Relaxed structures: Ni3Al

One point defect at a time was put into Ni3Al: Al vacancy; Ni vacancy; C interstitial. The perfect cell has 32 atoms. Its lattice was held, and the atoms relaxed.

A neutral Al vacancy in Ni3Al (Pm-3m), 32-atom cell, spin-polarized, relaxed in r2SCAN (VASP):
{"group": "Pm-3m", "cell": {"a": 7.054}, "sites": [["Al", "1b", 0.5, 0.5, 0.5], ["Al", "3c", 0, 0.5, 0.5], ["Al", "3d", 0, 0, 0.5], ["Ni", "12i", 0, 0.2465, 0.2465], ["Ni", "12j", 0.2489, 0.2489, 0.5]]}

A neutral Al vacancy in Ni3Al (Pm-3m), 32-atom cell, spin-polarized, relaxed in PBEsol (VASP):
{"group": "Pm-3m", "cell": {"a": 7.04}, "sites": [["Al", "1b", 0.5, 0.5, 0.5], ["Al", "3c", 0, 0.5, 0.5], ["Al", "3d", 0, 0, 0.5], ["Ni", "12i", 0, 0.2461, 0.2461], ["Ni", "12j", 0.2488, 0.2488, 0.5]]}

A neutral Ni vacancy in Ni3Al (Pm-3m), 32-atom cell, spin-polarized, relaxed in r2SCAN (VASP):
{"group": "P4/mmm", "cell": {"a": 7.054, "c": 7.054}, "sites": [["Al", "4j", 0.2452, 0.2452, 0], ["Al", "4k", 0.2507, 0.2507, 0.5], ["Ni", "1b", 0, 0, 0.5], ["Ni", "1c", 0.5, 0.5, 0], ["Ni", "1d", 0.5, 0.5, 0.5], ["Ni", "2e", 0, 0.5, 0.5], ["Ni", "2f", 0, 0.5, 0], ["Ni", "8s", 0, 0.2483, 0.2508], ["Ni", "8t", 0.2502, 0.5, 0.2489]]}

A neutral Ni vacancy in Ni3Al (Pm-3m), 32-atom cell, spin-polarized, relaxed in PBEsol (VASP):
{"group": "P4/mmm", "cell": {"a": 7.04, "c": 7.04}, "sites": [["Al", "4j", 0.2444, 0.2444, 0], ["Al", "4k", 0.251, 0.251, 0.5], ["Ni", "1b", 0, 0, 0.5], ["Ni", "1c", 0.5, 0.5, 0], ["Ni", "1d", 0.5, 0.5, 0.5], ["Ni", "2e", 0, 0.5, 0.5], ["Ni", "2f", 0, 0.5, 0], ["Ni", "8s", 0, 0.248, 0.2506], ["Ni", "8t", 0.2499, 0.5, 0.2482]]}

A neutral C interstitial in Ni3Al (Pm-3m), 32-atom cell, spin-polarized, relaxed in r2SCAN (VASP):
{"group": "Pm-3m", "cell": {"a": 7.054}, "sites": [["Al", "8g", 0.2542, 0.2542, 0.2542], ["C", "1a", 0, 0, 0], ["Ni", "6e", 0, 0, 0.2606], ["Ni", "6f", 0.2508, 0.5, 0.5], ["Ni", "12h", 0, 0.2522, 0.5]]}

A neutral C interstitial in Ni3Al (Pm-3m), 32-atom cell, spin-polarized, relaxed in PBEsol (VASP):
{"group": "Pm-3m", "cell": {"a": 7.04}, "sites": [["Al", "8g", 0.2538, 0.2538, 0.2538], ["C", "1a", 0, 0, 0], ["Ni", "6e", 0, 0, 0.2606], ["Ni", "6f", 0.2506, 0.5, 0.5], ["Ni", "12h", 0, 0.2522, 0.5]]}
